Relaxed structures: AgInSe2

Biaxial strain was applied to AgInSe2 in the (110) plane. Positive strain is tensile. Indices refer to the conventional cell of the ordered crystal (P-4m2). On the cubic axes of the simpler crystal in which Ag and In aren't told apart, (110) is of the type {100}. The atoms and the rest of the lattice relaxed, so that the only stress is the imposed one.

AgInSe2 (P-4m2), -1.5% biaxial strain in the (110) plane, relaxed in PBEsol (GPAW):
{"group": "C222", "cell": {"a": 5.861, "b": 6.086, "c": 6.058}, "sites": [["Ag", "2a", 0, 0, 0], ["In", "2c", 0, 0.5, 0.5], ["Se", "4k", 0.25, 0.25, 0.7533]]}

AgInSe2 (P-4m2), +1.5% biaxial strain in the (110) plane, relaxed in PBEsol (GPAW):
{"group": "C222", "cell": {"a": 5.81, "b": 6.039, "c": 6.243}, "sites": [["Ag", "2a", 0, 0, 0], ["In", "2c", 0, 0.5, 0.5], ["Se", "4k", 0.25, 0.25, 0.2485]]}

AgInSe2 (P-4m2), +3% biaxial strain in the (110) plane, relaxed in PBEsol (GPAW):
{"group": "C222", "cell": {"a": 5.668, "b": 6.128, "c": 6.335}, "sites": [["Ag", "2a", 0, 0, 0], ["In", "2c", 0, 0.5, 0.5], ["Se", "4k", 0.25, 0.25, 0.2494]]}

AgInSe2 (P-4m2), +3% biaxial strain in the (110) plane, other dimensions held, relaxed in PBEsol (GPAW):
{"group": "C222", "cell": {"a": 5.95, "b": 6.128, "c": 6.335}, "sites": [["Ag", "2a", 0, 0, 0], ["In", "2c", 0, 0.5, 0.5], ["Se", "4k", 0.25, 0.25, 0.2502]]}
